Computed properties of Cd2SiGeN4 (P3m1)

This crystal was derived from CdGeN2 (P3m1; itself made from AlN by substitution) by making a 1 + 1 superlattice of Ge and Si (0001) planes (on the ordered crystal's own axes).

Structure relaxed by PBEsol in the program Quantum ESPRESSO. Relaxed separately: the machine-learned potential PET-MAD-S 1.6.

Computing times, on virtual CPUs of a shared server
Method | k-points | One run
PBEsol (Quantum ESPRESSO) | 9×9×2 | 2.4 min on 1 CPU
MS2 (GPAW) | 9×9×2 | not given
PET-MAD-S 1.6 | n/a | under 1 s on 1 CPU
One run is the wall time to compute the 8-atom cell from scratch, at fixed geometry with those k-points, plus any analysis of its bands, orbitals and charges, which differs between methods.

Property | Method and value
Formation energy (eV/atom) | PBEsol gives 0.012, PET-MAD-S 1.6 gives −0.009
Volume per atom (Å³) | PBEsol gives 12.71, PET-MAD-S 1.6 gives 12.84
Bulk modulus (GPa) | PBEsol gives 139, PET-MAD-S 1.6 gives 134
Shear modulus (GPa) | PBEsol gives 56, PET-MAD-S 1.6 gives 57

It has no band gap in PBEsol.

At 0 K, PBEsol finds no imaginary vibration at the zone centre.

The crystal is trigonal (P3m1). Its primitive cell in JSON:
{"lattice_angstrom": [[3.1928, 0.0, 0.0], [-1.5964, 2.7651, 0.0], [0.0, 0.0, 11.5212]], "species": ["N", "N", "N", "N", "Si", "Ge", "Cd", "Cd"], "fractional": [[0.0, 0.0, 0.4046], [0.0, 0.0, 0.9137], [0.6667, 0.3333, 0.2074], [0.6667, 0.3333, 0.6976], [0.0, 0.0, 0.2626], [0.0, 0.0, 0.7619], [0.6667, 0.3333, 0.0102], [0.6667, 0.3333, 0.5019]]}

Cd has 4 N at 2.15 to 2.27 Å; Si has 4 N at 1.64 to 1.95 Å; Ge has 4 N at 1.75 to 1.99 Å.